Relaxed structures: TaNb3N4O4

In TaNb3N4O4, every N atom was replaced by P, As or Sb. Each began in the structure of TaNb3N4O4, and the atoms and the lattice relaxed within its symmetry.

TaNb3N4O4 (Cm), relaxed in HSE06:
{"group": "Cm", "cell": {"a": 12.995, "b": 3.842, "c": 6.727, "beta": 107.72}, "sites": [["N", "2a", 0.0537, 0, 0.8621], ["N", "2a", 0.2417, 0.5, 0.8545], ["N", "2a", 0.2588, 0, 0.1465], ["N", "2a", 0.4468, 0.5, 0.1369], ["Nb", "2a", 0.1017, 0, 0.2132], ["Nb", "2a", 0.1868, 0, 0.8078], ["Nb", "2a", 0.3967, 0.5, 0.7873], ["O", "2a", 0.1368, 0.5, 0.2108], ["O", "2a", 0.1402, 0, 0.5074], ["O", "2a", 0.3604, 0.5, 0.4925], ["O", "2a", 0.3659, 0, 0.7887], ["Ta", "2a", 0.3105, 0.5, 0.1923]]}

TaNb3N4O4 (Cm), relaxed in PBE0:
{"group": "Cm", "cell": {"a": 12.995, "b": 3.842, "c": 6.728, "beta": 107.72}, "sites": [["N", "2a", 0.0537, 0, 0.862], ["N", "2a", 0.2417, 0.5, 0.8545], ["N", "2a", 0.2588, 0, 0.1465], ["N", "2a", 0.4469, 0.5, 0.1369], ["Nb", "2a", 0.1017, 0, 0.2134], ["Nb", "2a", 0.1867, 0, 0.8079], ["Nb", "2a", 0.3966, 0.5, 0.7871], ["O", "2a", 0.1368, 0.5, 0.2109], ["O", "2a", 0.1402, 0, 0.5075], ["O", "2a", 0.3604, 0.5, 0.4925], ["O", "2a", 0.3659, 0, 0.7886], ["Ta", "2a", 0.3106, 0.5, 0.1922]]}

TaNb3P4O4 (Cm), unstable to distortion according to a learned potential, relaxed in PBEsol:
{"group": "Cm", "cell": {"a": 17.268, "b": 3.836, "c": 6.994, "beta": 107.32}, "sites": [["Nb", "2a", 0.0954, 0, 0.1627], ["Nb", "2a", 0.1652, 0, 0.7351], ["Nb", "2a", 0.4047, 0.5, 0.8384], ["O", "2a", 0.099, 0.5, 0.1552], ["O", "2a", 0.1512, 0, 0.468], ["O", "2a", 0.3479, 0.5, 0.5316], ["O", "2a", 0.4015, 0, 0.8406], ["P", "2a", 0.0369, 0, 0.7757], ["P", "2a", 0.2433, 0, 0.1359], ["P", "2a", 0.2575, 0.5, 0.8677], ["P", "2a", 0.4631, 0.5, 0.2247], ["Ta", "2a", 0.3344, 0.5, 0.2645]]}

TaNb3P4O4 (Cm), unstable to distortion according to a learned potential, relaxed in HSE06:
{"group": "Cm", "cell": {"a": 17.563, "b": 3.847, "c": 7.124, "beta": 109.11}, "sites": [["Nb", "2a", 0.095, 0, 0.1763], ["Nb", "2a", 0.1695, 0, 0.75], ["Nb", "2a", 0.4092, 0.5, 0.818], ["O", "2a", 0.097, 0.5, 0.1747], ["O", "2a", 0.1389, 0, 0.4859], ["O", "2a", 0.354, 0.5, 0.5147], ["O", "2a", 0.4071, 0, 0.8218], ["P", "2a", 0.0428, 0, 0.7899], ["P", "2a", 0.2385, 0, 0.176], ["P", "2a", 0.2619, 0.5, 0.8429], ["P", "2a", 0.456, 0.5, 0.2017], ["Ta", "2a", 0.33, 0.5, 0.248]]}

TaNb3As4O4 (Cm), unstable to distortion according to a learned potential, relaxed in PBEsol:
{"group": "Cm", "cell": {"a": 18.234, "b": 3.839, "c": 7.071, "beta": 108.84}, "sites": [["As", "2a", 0.0356, 0, 0.7588], ["As", "2a", 0.2376, 0, 0.1668], ["As", "2a", 0.2633, 0.5, 0.8392], ["As", "2a", 0.4644, 0.5, 0.2414], ["Nb", "2a", 0.0918, 0, 0.1656], ["Nb", "2a", 0.1658, 0, 0.7388], ["Nb", "2a", 0.4083, 0.5, 0.8336], ["O", "2a", 0.0932, 0.5, 0.1552], ["O", "2a", 0.142, 0, 0.4714], ["O", "2a", 0.3568, 0.5, 0.528], ["O", "2a", 0.4074, 0, 0.8415], ["Ta", "2a", 0.3338, 0.5, 0.2598]]}

TaNb3As4O4 (Cm), unstable to distortion according to a learned potential, relaxed in HSE06:
{"group": "Cm", "cell": {"a": 18.26, "b": 3.839, "c": 7.2, "beta": 109.1}, "sites": [["As", "2a", 0.0386, 0, 0.77], ["As", "2a", 0.2371, 0, 0.1722], ["As", "2a", 0.2634, 0.5, 0.8429], ["As", "2a", 0.4608, 0.5, 0.2251], ["Nb", "2a", 0.0922, 0, 0.1672], ["Nb", "2a", 0.1656, 0, 0.735], ["Nb", "2a", 0.4096, 0.5, 0.8277], ["O", "2a", 0.0944, 0.5, 0.165], ["O", "2a", 0.1408, 0, 0.4758], ["O", "2a", 0.3559, 0.5, 0.5244], ["O", "2a", 0.4078, 0, 0.832], ["Ta", "2a", 0.3338, 0.5, 0.2626]]}

TaNb3As4O4 (Cm), unstable to distortion according to a learned potential, relaxed in PBE0:
{"group": "Cm", "cell": {"a": 18.273, "b": 3.842, "c": 7.215, "beta": 109.37}, "sites": [["As", "2a", 0.0389, 0, 0.7704], ["As", "2a", 0.2366, 0, 0.1774], ["As", "2a", 0.2636, 0.5, 0.8447], ["As", "2a", 0.4597, 0.5, 0.2203], ["Nb", "2a", 0.0929, 0, 0.1677], ["Nb", "2a", 0.166, 0, 0.7365], ["Nb", "2a", 0.4106, 0.5, 0.825], ["O", "2a", 0.0951, 0.5, 0.1676], ["O", "2a", 0.1396, 0, 0.4777], ["O", "2a", 0.3549, 0.5, 0.5228], ["O", "2a", 0.4087, 0, 0.8289], ["Ta", "2a", 0.3333, 0.5, 0.261]]}
